Relaxed structures: Cs2Sn2O3

The amount of Ba in Cs2Sn2O3 was varied, by putting it in place of one Cs atom (site 2 of 2) in cells of 56, 28 and 14 atoms. In each cell the atoms and the lattice relaxed.

Cs2Sn2O3 (R-3m), relaxed in TPSS (VASP):
{"group": "R-3m", "cell": {"a": 6.307, "c": 16.415}, "sites": [["Cs", "3a", 0, 0, 0], ["Cs", "3b", 0, 0, 0.5], ["O", "9d", 0, 0.5, 0.5], ["Sn", "6c", 0, 0, 0.2284]]}

Cs2Sn2O3 (R-3m), relaxed in HSE06 (our DFT code):
{"group": "R-3m", "cell": {"a": 6.253, "c": 16.508}, "sites": [["Cs", "3a", 0, 0, 0], ["Cs", "3b", 0, 0, 0.5], ["O", "9d", 0, 0.5, 0.5], ["Sn", "6c", 0, 0, 0.227]]}

Ba substituting for Cs (site 2 of 2) in Cs2Sn2O3 (R-3m), 6.25% Ba, relaxed in r2SCAN (our DFT code):
{"group": "R-3m", "cell": {"a": 12.418, "c": 32.326}, "sites": [["Ba", "3b", 0, 0, 0.5], ["Cs", "3a", 0, 0, 0], ["Cs", "6c", 0, 0, 0.2506], ["Cs", "9d", 0, 0.5, 0.5], ["Cs", "9e", 0, 0.5, 0], ["Cs", "18h", 0.0031, 0.5015, 0.7497], ["O", "18f", 0, 0.2499, 0], ["O", "18g", 0, 0.2341, 0.5], ["O", "18h", 0.0832, 0.1663, 0.6648], ["O", "18h", 0.0845, 0.1689, 0.166], ["Sn", "6c", 0, 0, 0.1348], ["Sn", "6c", 0, 0, 0.3668], ["Sn", "18h", 0.0012, 0.5006, 0.1345], ["Sn", "18h", 0.0019, 0.5009, 0.3644]]}

Ba substituting for Cs (site 2 of 2) in Cs2Sn2O3 (R-3m), 6.25% Ba, relaxed in PBEsol (our DFT code):
{"group": "R-3m", "cell": {"a": 12.379, "c": 31.539}, "sites": [["Ba", "3a", 0, 0, 0], ["Cs", "3b", 0, 0, 0.5], ["Cs", "6c", 0, 0, 0.2495], ["Cs", "9d", 0, 0.5, 0.5], ["Cs", "9e", 0, 0.5, 0], ["Cs", "18h", 0.0026, 0.5013, 0.2498], ["O", "18f", 0, 0.2328, 0], ["O", "18g", 0, 0.25, 0.5], ["O", "18h", 0.0831, 0.1662, 0.165], ["O", "18h", 0.0845, 0.169, 0.666], ["Sn", "6c", 0, 0, 0.1322], ["Sn", "6c", 0, 0, 0.3664], ["Sn", "18h", 0.0013, 0.5006, 0.6334], ["Sn", "18h", 0.0018, 0.5009, 0.8656]]}

Ba substituting for Cs (site 2 of 2) in Cs2Sn2O3 (R-3m), 12.5% Ba, relaxed in r2SCAN (our DFT code):
{"group": "R-3m", "cell": {"a": 12.356, "c": 15.938}, "sites": [["Ba", "3b", 0, 0, 0.5], ["Cs", "3a", 0, 0, 0], ["Cs", "9d", 0, 0.5, 0.5], ["Cs", "9e", 0, 0.5, 0], ["O", "18g", 0, 0.2345, 0.5], ["O", "18h", 0.0841, 0.1683, 0.171], ["Sn", "6c", 0, 0, 0.2353], ["Sn", "18h", 0.0006, 0.5003, 0.7684]]}

Ba substituting for Cs (site 2 of 2) in Cs2Sn2O3 (R-3m), 12.5% Ba, relaxed in PBEsol (our DFT code):
{"group": "R-3m", "cell": {"a": 12.308, "c": 15.552}, "sites": [["Ba", "3b", 0, 0, 0.5], ["Cs", "3a", 0, 0, 0], ["Cs", "9d", 0, 0.5, 0.5], ["Cs", "9e", 0, 0.5, 0], ["O", "18g", 0, 0.2333, 0.5], ["O", "18h", 0.0841, 0.1682, 0.1708], ["Sn", "6c", 0, 0, 0.2375], ["Sn", "18h", 0.0004, 0.5002, 0.7658]]}

Ba substituting for Cs (site 2 of 2) in Cs2Sn2O3 (R-3m), 25% Ba, relaxed in r2SCAN (our DFT code):
{"group": "R32", "cell": {"a": 6.129, "c": 31.458}, "sites": [["Ba", "3a", 0, 0, 0], ["Cs", "3b", 0, 0, 0.5], ["Cs", "6c", 0, 0, 0.249], ["O", "9d", 0, 0.5521, 0], ["O", "9e", 0, 0.5005, 0.5], ["Sn", "6c", 0, 0, 0.1331], ["Sn", "6c", 0, 0, 0.3685]]}

Ba substituting for Cs (site 2 of 2) in Cs2Sn2O3 (R-3m), 25% Ba, relaxed in PBEsol (our DFT code):
{"group": "R32", "cell": {"a": 6.102, "c": 30.666}, "sites": [["Ba", "3a", 0, 0, 0], ["Cs", "3b", 0, 0, 0.5], ["Cs", "6c", 0, 0, 0.2488], ["O", "9d", 0, 0.5619, 0], ["O", "9e", 0, 0.501, 0.5], ["Sn", "6c", 0, 0, 0.1317], ["Sn", "6c", 0, 0, 0.3697]]}

Ba substituting for Cs (site 2 of 2) in Cs2Sn2O3 (R-3m), 25% Ba, relaxed in TPSS (VASP):
{"group": "R32", "cell": {"a": 6.166, "c": 31.358}, "sites": [["Ba", "3a", 0, 0, 0], ["Cs", "3b", 0, 0, 0.5], ["Cs", "6c", 0, 0, 0.2489], ["O", "9d", 0, 0.5589, 0], ["O", "9e", 0, 0.5006, 0.5], ["Sn", "6c", 0, 0, 0.1326], ["Sn", "6c", 0, 0, 0.3689]]}

Ba substituting for Cs (site 2 of 2) in Cs2Sn2O3 (R-3m), 25% Ba, relaxed in HSE06 (our DFT code):
{"group": "R32", "cell": {"a": 6.127, "c": 31.468}, "sites": [["Ba", "3a", 0, 0, 0], ["Cs", "3b", 0, 0, 0.5], ["Cs", "6c", 0, 0, 0.2491], ["O", "9d", 0, 0.5548, 0], ["O", "9e", 0, 0.5006, 0.5], ["Sn", "6c", 0, 0, 0.1334], ["Sn", "6c", 0, 0, 0.3682]]}
